Relaxed structures: Na4UO5

One point defect at a time was put into Na4UO5: Na vacancy; O vacancy (5-fold site); Na interstitial. The perfect cell has 40 atoms. In each cell the atoms and the lattice relaxed.

Na4UO5 (I4/m), relaxed in PBEsol+U:
{"group": "I4/m", "cell": {"a": 7.555, "c": 4.612}, "sites": [["Na", "8h", 0.0995, 0.304, 0.5], ["O", "2b", 0, 0, 0.5], ["O", "8h", 0.0778, 0.2564, 0], ["U", "2a", 0, 0, 0]]}

A neutral Na vacancy in Na4UO5 (I4/m), 40-atom cell, spin-polarized, relaxed in PBEsol:
39
Lattice="0.0214 -7.7 -4.5804 0.0214 -7.7 4.5804 -7.439 0.0213 4.5804" pbc="T T T"
Na -2.198 -8.568 -2.326
Na -0.731 -5.341 -2.247
O -0.536 -13.445 0
Na -1.442 -10.775 0
Na -4.386 -9.173 0
O -1.904 -8.325 0
O -5.482 -7.049 0
Na -2.926 -6.156 0
O -0.533 -5.863 0
O -1.784 -10.954 2.224
Na -6.753 -10.055 2.236
Na -0.731 -5.341 2.247
O -3.096 -13.455 2.304
O -5.621 -12.125 2.28
U -3.686 -11.527 2.313
O -4.276 -9.599 2.298
Na -2.198 -8.568 2.326
O -7.407 -7.693 2.293
Na -5.14 -6.889 2.294
O -3.118 -5.755 2.276
O -5.643 -4.425 2.3
U -3.707 -3.827 2.268
O -4.297 -1.899 2.282
O -1.805 -3.254 2.356
U -7.393 -15.353 4.58
Na -5.973 -12.301 4.58
O -3.771 -11.56 4.58
O -6.825 -9.655 4.58
Na -4.36 -9.205 4.58
O -1.91 -8.166 4.58
U -7.396 -7.732 4.58
O -5.461 -7.127 4.58
Na -2.988 -6.133 4.58
Na -6.03 -4.574 4.58
O -3.74 -3.835 4.58
O -6.782 -1.814 4.58
Na -6.753 -10.055 6.924
O -7.407 -7.693 6.867
Na -5.14 -6.889 6.867

A neutral O vacancy (5-fold site) in Na4UO5 (I4/m), 40-atom cell, spin-polarized, relaxed in PBEsol:
39
Lattice="0.0025 -7.6256 -4.5973 0.0025 -7.6256 4.5973 -7.5661 0.0025 4.5973" pbc="T T T"
Na -2.307 -8.365 -2.293
Na -0.765 -5.302 -2.345
O -0.003 -7.59 -2.232
O -0.563 -13.293 0
O -3.746 -11.448 0
Na -1.474 -10.713 0
Na -4.56 -9.153 0
O -1.932 -8.164 0
O -5.596 -7.031 0
Na -3.287 -6.214 0
O -3.774 -3.819 0
Na -1.556 -2.865 0
O -0.003 -7.59 2.232
O -3.169 -13.393 2.314
O -5.708 -12.044 2.276
U -3.759 -11.445 2.306
O -1.809 -10.855 2.321
Na -6.802 -9.975 2.282
O -4.349 -9.507 2.3
Na -2.307 -8.365 2.293
Na -5.277 -6.828 2.315
O -3.171 -5.767 2.283
Na -0.765 -5.302 2.345
O -5.711 -4.418 2.321
U -3.761 -3.819 2.291
O -1.812 -3.229 2.277
O -4.351 -1.881 2.298
U -7.545 -15.227 4.597
Na -6.105 -12.119 4.597
O -6.95 -9.702 4.597
Na -4.541 -9.139 4.597
O -1.93 -8.177 4.597
U -7.534 -7.751 4.597
O -5.657 -7.033 4.597
Na -3.002 -6.122 4.597
Na -5.986 -4.56 4.597
O -6.984 -1.919 4.597
Na -6.802 -9.975 6.912
Na -5.277 -6.828 6.88

A neutral Na interstitial in Na4UO5 (I4/m), 40-atom cell, spin-polarized, relaxed in PBEsol:
{"group": "I-4", "cell": {"a": 11.009, "c": 9.131}, "sites": [["Na", "2b", 0, 0, 0.5], ["Na", "8g", 0.0437, 0.6527, 0.1214], ["Na", "8g", 0.0447, 0.1491, 0.8705], ["Na", "8g", 0.0461, 0.1935, 0.3633], ["Na", "8g", 0.0466, 0.6517, 0.6279], ["O", "8g", 0.0868, 0.16, 0.1234], ["O", "8g", 0.0895, 0.6593, 0.8755], ["O", "8g", 0.0898, 0.6549, 0.3757], ["O", "8g", 0.09, 0.1551, 0.6156], ["O", "8g", 0.2466, 0.7515, 0.1287], ["U", "8g", 0.2489, 0.2497, 0.1211]]}

A neutral Na interstitial in Na4UO5 (I4/m), 40-atom cell, spin-polarized, relaxed in PBEsol+U:
{"group": "I-4", "cell": {"a": 11.01, "c": 9.157}, "sites": [["Na", "2b", 0, 0, 0.5], ["Na", "8g", 0.0438, 0.6525, 0.1214], ["Na", "8g", 0.0448, 0.1484, 0.8706], ["Na", "8g", 0.046, 0.1928, 0.3631], ["Na", "8g", 0.0465, 0.6516, 0.628], ["O", "8g", 0.0862, 0.1599, 0.1234], ["O", "8g", 0.089, 0.6594, 0.8755], ["O", "8g", 0.0894, 0.655, 0.376], ["O", "8g", 0.0894, 0.1551, 0.6157], ["O", "8g", 0.2465, 0.7513, 0.1288], ["U", "8g", 0.2488, 0.2497, 0.121]]}
